Relaxed structures: Hf6GeAs2

In Hf6GeAs2, every Ge atom was replaced by Si, Ga or Pb. Each began in the structure of Hf6GeAs2, and the atoms and the lattice relaxed within its symmetry.

Hf6SiAs2 (P3), relaxed in PBEsol (VASP):
{"group": "P3", "cell": {"a": 7.159, "c": 7.523}, "sites": [["As", "1a", 0, 0, 0.4987], ["As", "1b", "1/3", "2/3", 0.7502], ["As", "1c", "2/3", "1/3", 0.2499], ["As", "1c", "2/3", "1/3", 0.7501], ["Hf", "3d", 0.0027, 0.7458, 0.2483], ["Hf", "3d", 0.0028, 0.406, 0.0018], ["Hf", "3d", 0.003, 0.4092, 0.4983], ["Hf", "3d", 0.2536, 0.2527, 0.7517], ["Si", "1a", 0, 0, 0.001], ["Si", "1b", "1/3", "2/3", 0.25]]}

Hf6GaAs2 (P3), relaxed in PBEsol (VASP):
{"group": "P3", "cell": {"a": 7.246, "c": 7.449}, "sites": [["As", "1a", 0, 0, 0.4988], ["As", "1b", "1/3", "2/3", 0.7518], ["As", "1c", "2/3", "1/3", 0.2492], ["As", "1c", "2/3", "1/3", 0.751], ["Ga", "1a", 0, 0, 0.0005], ["Ga", "1b", "1/3", "2/3", 0.2491], ["Hf", "3d", 0.0003, 0.7449, 0.7493], ["Hf", "3d", 0.0029, 0.7443, 0.2505], ["Hf", "3d", 0.4069, 0.0018, 0.9998], ["Hf", "3d", 0.4074, 0.0019, 0.5002]]}

Hf6PbAs2 (P3), relaxed in PBEsol (VASP):
{"group": "P3", "cell": {"a": 7.365, "c": 7.623}, "sites": [["As", "1a", 0, 0, 0.5069], ["As", "1b", "1/3", "2/3", 0.7577], ["As", "1c", "2/3", "1/3", 0.2446], ["As", "1c", "2/3", "1/3", 0.7518], ["Hf", "3d", 0.0025, 0.7355, 0.7359], ["Hf", "3d", 0.262, 0.2515, 0.2671], ["Hf", "3d", 0.4114, 0.0125, 0.505], ["Hf", "3d", 0.4233, 0.0177, 0.9913], ["Pb", "1a", 0, 0, 0.9969], ["Pb", "1b", "1/3", "2/3", 0.2438]]}

Hf6PbAs2 (P3), held on the lattice of Hf6GeAs2, relaxed in r2SCAN (VASP):
{"group": "P3", "cell": {"a": 7.223, "c": 7.597}, "sites": [["As", "1a", 0, 0, 0.5065], ["As", "1b", "1/3", "2/3", 0.7558], ["As", "1c", "2/3", "1/3", 0.2455], ["As", "1c", "2/3", "1/3", 0.7516], ["Hf", "3d", 0.002, 0.7369, 0.7371], ["Hf", "3d", 0.2608, 0.25, 0.2656], ["Hf", "3d", 0.41, 0.0093, 0.5053], ["Hf", "3d", 0.4209, 0.0134, 0.9915], ["Pb", "1a", 0, 0, 0.997], ["Pb", "1b", "1/3", "2/3", 0.2449]]}

Hf6PbAs2 (P3), held on the lattice of Hf6GeAs2, relaxed in PBEsol (VASP):
{"group": "P3", "cell": {"a": 7.188, "c": 7.529}, "sites": [["As", "1a", 0, 0, 0.5064], ["As", "1b", "1/3", "2/3", 0.7571], ["As", "1c", "2/3", "1/3", 0.245], ["As", "1c", "2/3", "1/3", 0.7517], ["Hf", "3d", 0.0022, 0.736, 0.7366], ["Hf", "3d", 0.2617, 0.2511, 0.266], ["Hf", "3d", 0.4103, 0.0099, 0.5052], ["Hf", "3d", 0.4217, 0.0148, 0.9917], ["Pb", "1a", 0, 0, 0.9969], ["Pb", "1b", "1/3", "2/3", 0.2443]]}
